ZrPd6Ga (Cmmm)

This crystal was built from ZrPd6Ga (P4/mmm) by rearranging the Ga and Zr atoms into a pattern of space group Cmmm.

How was it computed?
The geometry is from r2SCAN (our DFT code, 500 eV cutoff) under symmetry constraints. Single-point runs followed with the hybrid HSE06 (our DFT code). Values from PBEsol (our DFT code) follow a separate relaxation.

Computing times, on virtual CPUs of a shared AMD EPYC server
Method | k-points | One run
r2SCAN (our DFT code) | 6×4×6 | 4.1 min on 4 CPUs
r2SCAN (VASP) | 6×4×6 | not given
PBEsol (our DFT code) | 6×4×6 | 2.6 min on 2 CPUs
HSE06 (our DFT code) | 6×4×6 | 2.1 min on 16 CPUs
HISS (our DFT code) | 6×4×6 | 94 s on 16 CPUs
One run is the wall time to compute the 24-atom cell from scratch, at fixed geometry with those k-points, plus any analysis of its bands, orbitals and charges, which differs between methods.

HSE06 tends to make a metal's bands too wide and its moments too large, so a GGA is often nearer to measurement. The density of states is a broadened average over interpolated bands, and can be 20% or more from the value at the Fermi level itself.

What does the calculation predict?
Property | Method and value
Formation energy (eV/atom) | r2SCAN gives −0.665, PBEsol gives −0.673
Volume per atom (Å³) | r2SCAN gives 15.37, PBEsol gives 15.04
Density of states within 0.4 eV of E_F (states/eV per atom) | r2SCAN gives 0.44, HSE06 gives 0.25, PBEsol gives 0.51

It has no band gap in r2SCAN, and the states at the Fermi level are mainly Pd d. It has none in HSE06 or HISS either.

What is known of its stability?
At 0 K, the machine-learned potential PET-OMat-S finds no imaginary vibration in a supercell of 48 atoms. In r2SCAN another ordering, of space group Cmmm, lies 32 meV/atom lower.

Where are the atoms?
data_ZrPd6Ga
_symmetry_space_group_name_H-M 'Cmmm'
_symmetry_Int_Tables_number 65
_cell_length_a 5.599
_cell_length_b 16.847
_cell_length_c 7.821
_cell_angle_alpha 90
_cell_angle_beta 90
_cell_angle_gamma 90
loop_
_atom_site_label
_atom_site_fract_x
_atom_site_fract_y
_atom_site_fract_z
Ga1 0 0.3425 0.5
Zr1 0 0 0.5
Zr2 0 0.3279 0
Ga2 0 0 0
Pd1 0 0.1667 0
Pd2 0 0.5 0
Pd3 0 0.1636 0.5
Pd4 0 0.5 0.5
Pd5 0.25 0.25 0.2603
Pd6 0.2497 0.083 0.2474